K5NiAs2 (P63/mmc)

The starting structure is that of K5AuAs2 (P63/mmc), with Au replaced by Ni.

Method
VASP relaxed the atoms and the lattice in PBE, with PBE PAW potentials (K_sv, Ni_pv, As), a 520 eV cutoff, Gaussian smearing of 0.1 eV and 5×5×2 k-points along the computed cell's own vectors. The spins are collinear and spin–orbit coupling is left out, so no moment has an orbital part. An atom's moment is the part within a sphere round it, so the atoms' moments needn't add up to the cell's. In a test, such moments on V to Ni lay typically 0.2 to 0.4 μB from measured ordered moments. In a test, a search of spin orders like the one below ended with antiparallel spins for three in four known antiferromagnets, and with parallel ones for seven in eight ferromagnets.

Computing times, on virtual CPUs of a shared Intel Xeon server
Method | k-points | Work | Runs | Total CPU time
PBE (VASP) | 5×5×2 | 1 cell of 16 atoms, relaxed | 3 | 63 min
A total includes any relaxation, mostly from another method's geometry, and further runs for band edges, spin states, other properties or references, whose cells and meshes can differ.

The PBE formation energy is against the pure elements, each relaxed by the same method, and has no fitted corrections. In a test on known compounds, such values lay typically 0.05 eV per atom from measured enthalpies, and over 0.18 in one case of ten. It doesn't show whether the crystal is stable against other compounds.

Structure
The crystal is hexagonal (P63/mmc). Its 16-atom cell in fractional coordinates:
a, b, c = 5.763, 5.763, 18.916 Å; α, β, γ = 90°, 90°, 120°
K 0.3333 0.6667 0.5491
K 0.6667 0.3333 0.0491
K 0.6667 0.3333 0.4509
K 0.3333 0.6667 0.9509
K 0 0 0.1501
K 0 0 0.6501
K 0 0 0.8499
K 0 0 0.3499
K 0.3333 0.6667 0.75
K 0.6667 0.3333 0.25
Ni 0.6667 0.3333 0.75
Ni 0.3333 0.6667 0.25
As 0.3333 0.6667 0.1292
As 0.6667 0.3333 0.6292
As 0.3333 0.6667 0.3708
As 0.6667 0.3333 0.8708

Spin moments in μB, in the same order of atoms:
PBE: 0.00 0.00 0.00 0.00 0.00 0.00 0.00 0.00 0.00 0.00 0.63 0.63 0.08 0.08 0.08 0.08

Results
Property | Method and value
Net spin moment of the 16-atom cell | PBE gives 2.03 μB
Formation energy | PBE gives −0.291 eV/atom
Volume | PBE gives 34.00 Å³ per atom

In PBE the state given has parallel spins, and no gap or one of under 0.1 eV. Its spins started with sizes of 1.5 μB on Ni. The crystal was first relaxed from a start with parallel spins, and one other pattern of signs was then tried at that geometry. The first state is the one given. The other had antiparallel spins that cancel, and lay 2 meV per atom of Ni above it. So small a difference leaves the true order open. The relaxation kept the symmetry of the atoms and their starting spins. Any distortions of under 0.02 Å were then averaged out.